Relaxed structures: YBiO2I2

In YBiO2I2, every Y atom was replaced by Sc, La or Lu. Each began in the structure of YBiO2I2, and the atoms and the lattice relaxed within its symmetry.

YBiO2I2 (P4mm), relaxed in r2SCAN+rVV10 (VASP):
{"group": "P4mm", "cell": {"a": 3.96, "c": 9.223}, "sites": [["Bi", "1b", 0.5, 0.5, 0.2511], ["I", "1a", 0, 0, 0.4553], ["I", "1b", 0.5, 0.5, 0.7993], ["O", "2c", 0, 0.5, 0.1178], ["Y", "1a", 0, 0, 0.0006]]}

YBiO2I2 (P4mm), relaxed in optB88-vdW (SIESTA):
{"group": "P4mm", "cell": {"a": 4.007, "c": 9.249}, "sites": [["Bi", "1b", 0.5, 0.5, 0.2541], ["I", "1a", 0, 0, 0.4602], ["I", "1b", 0.5, 0.5, 0.7976], ["O", "2c", 0, 0.5, 0.1152], ["Y", "1a", 0, 0, 0.9996]]}

ScBiO2I2 (P4mm), unstable to distortion according to a learned potential, relaxed in rVV10 (our DFT code):
{"group": "P4mm", "cell": {"a": 3.889, "c": 9.279}, "sites": [["Bi", "1b", 0.5, 0.5, 0.2506], ["I", "1a", 0, 0, 0.4617], ["I", "1b", 0.5, 0.5, 0.804], ["O", "2c", 0, 0.5, 0.1088], ["Sc", "1a", 0, 0, 0.008]]}

ScBiO2I2 (P4mm), unstable to distortion according to a learned potential, relaxed in r2SCAN+rVV10 (VASP):
{"group": "P4mm", "cell": {"a": 3.847, "c": 9.24}, "sites": [["Bi", "1b", 0.5, 0.5, 0.2489], ["I", "1a", 0, 0, 0.4565], ["I", "1b", 0.5, 0.5, 0.8075], ["O", "2c", 0, 0.5, 0.1104], ["Sc", "1a", 0, 0, 0.0083]]}

ScBiO2I2 (P4mm), unstable to distortion according to a learned potential, relaxed in HSE06+D3(BJ) (our DFT code):
{"group": "P4mm", "cell": {"a": 3.797, "c": 8.964}, "sites": [["Bi", "1b", 0.5, 0.5, 0.252], ["I", "1a", 0, 0, 0.4629], ["I", "1b", 0.5, 0.5, 0.8011], ["O", "2c", 0, 0.5, 0.1101], ["Sc", "1a", 0, 0, 0.0056]]}

LaBiO2I2 (P4mm), relaxed in r2SCAN+D3(BJ) (our DFT code):
{"group": "P4mm", "cell": {"a": 4.077, "c": 9.208}, "sites": [["Bi", "1b", 0.5, 0.5, 0.2534], ["I", "1a", 0, 0, 0.4541], ["I", "1b", 0.5, 0.5, 0.7895], ["La", "1a", 0, 0, 0.9927], ["O", "2c", 0, 0.5, 0.1261]]}

LaBiO2I2 (P4mm), relaxed in rVV10 (our DFT code):
{"group": "P4mm", "cell": {"a": 4.131, "c": 9.183}, "sites": [["Bi", "1b", 0.5, 0.5, 0.2561], ["I", "1a", 0, 0, 0.4607], ["I", "1b", 0.5, 0.5, 0.7847], ["La", "1a", 0, 0, 0.9906], ["O", "2c", 0, 0.5, 0.1248]]}

LaBiO2I2 (P4mm), relaxed in r2SCAN+rVV10 (VASP):
{"group": "P4mm", "cell": {"a": 4.081, "c": 9.173}, "sites": [["Bi", "1b", 0.5, 0.5, 0.2541], ["I", "1a", 0, 0, 0.455], ["I", "1b", 0.5, 0.5, 0.7886], ["La", "1a", 0, 0, 0.9925], ["O", "2c", 0, 0.5, 0.1258]]}

LaBiO2I2 (P4mm), relaxed in HSE06+D3(BJ) (our DFT code):
{"group": "P4mm", "cell": {"a": 4.033, "c": 8.83}, "sites": [["Bi", "1b", 0.5, 0.5, 0.2583], ["I", "1a", 0, 0, 0.4631], ["I", "1b", 0.5, 0.5, 0.7801], ["La", "1a", 0, 0, 0.9872], ["O", "2c", 0, 0.5, 0.1266]]}

LuBiO2I2 (P4mm), relaxed in rVV10 (our DFT code):
{"group": "P4mm", "cell": {"a": 3.966, "c": 9.279}, "sites": [["Bi", "1b", 0.5, 0.5, 0.2526], ["I", "1a", 0, 0, 0.4609], ["I", "1b", 0.5, 0.5, 0.7986], ["Lu", "1a", 0, 0, 0.001], ["O", "2c", 0, 0.5, 0.1144]]}

LuBiO2I2 (P4mm), relaxed in LDA (VASP):
{"group": "P4mm", "cell": {"a": 3.863, "c": 9.012}, "sites": [["Bi", "1b", 0.5, 0.5, 0.254], ["I", "1a", 0, 0, 0.4604], ["I", "1b", 0.5, 0.5, 0.7994], ["Lu", "1a", 0, 0, 0.9989], ["O", "2c", 0, 0.5, 0.1146]]}

LuBiO2I2 (P4mm), relaxed in r2SCAN+rVV10 (VASP):
{"group": "P4mm", "cell": {"a": 3.919, "c": 9.254}, "sites": [["Bi", "1b", 0.5, 0.5, 0.2505], ["I", "1a", 0, 0, 0.4555], ["I", "1b", 0.5, 0.5, 0.8027], ["Lu", "1a", 0, 0, 0.0021], ["O", "2c", 0, 0.5, 0.1155]]}

LuBiO2I2 (P4mm), relaxed in HSE06+D3(BJ) (our DFT code):
{"group": "P4mm", "cell": {"a": 3.878, "c": 8.955}, "sites": [["Bi", "1b", 0.5, 0.5, 0.2539], ["I", "1a", 0, 0, 0.4623], ["I", "1b", 0.5, 0.5, 0.795], ["Lu", "1a", 0, 0, 0.9983], ["O", "2c", 0, 0.5, 0.1162]]}

LuBiO2I2 (P4mm), relaxed in optB88-vdW (SIESTA):
{"group": "P4mm", "cell": {"a": 3.969, "c": 9.273}, "sites": [["Bi", "1b", 0.5, 0.5, 0.2537], ["I", "1a", 0, 0, 0.4608], ["I", "1b", 0.5, 0.5, 0.8001], ["Lu", "1a", 0, 0, 0.0009], ["O", "2c", 0, 0.5, 0.1132]]}

ScBiO2I2 (P4mm), held on the lattice of YBiO2I2, relaxed in r2SCAN+D3(BJ) (our DFT code):
{"group": "P4mm", "cell": {"a": 3.955, "c": 9.259}, "sites": [["Bi", "1b", 0.5, 0.5, 0.2447], ["I", "1a", 0, 0, 0.4468], ["I", "1b", 0.5, 0.5, 0.8129], ["O", "2c", 0, 0.5, 0.111], ["Sc", "1a", 0, 0, 0.0155]]}

ScBiO2I2 (P4mm), held on the lattice of YBiO2I2, relaxed in rVV10 (our DFT code):
{"group": "P4mm", "cell": {"a": 4.005, "c": 9.259}, "sites": [["Bi", "1b", 0.5, 0.5, 0.2476], ["I", "1a", 0, 0, 0.4541], ["I", "1b", 0.5, 0.5, 0.8074], ["O", "2c", 0, 0.5, 0.1094], ["Sc", "1a", 0, 0, 0.0142]]}

ScBiO2I2 (P4mm), held on the lattice of YBiO2I2, relaxed in r2SCAN+rVV10 (VASP):
{"group": "P4mm", "cell": {"a": 3.96, "c": 9.223}, "sites": [["Bi", "1b", 0.5, 0.5, 0.2457], ["I", "1a", 0, 0, 0.4484], ["I", "1b", 0.5, 0.5, 0.8114], ["O", "2c", 0, 0.5, 0.111], ["Sc", "1a", 0, 0, 0.0143]]}

ScBiO2I2 (P4mm), held on the lattice of YBiO2I2, relaxed in HSE06+D3(BJ) (our DFT code):
{"group": "P4mm", "cell": {"a": 3.912, "c": 8.933}, "sites": [["Bi", "1b", 0.5, 0.5, 0.2491], ["I", "1a", 0, 0, 0.4551], ["I", "1b", 0.5, 0.5, 0.8042], ["O", "2c", 0, 0.5, 0.1108], ["Sc", "1a", 0, 0, 0.0118]]}
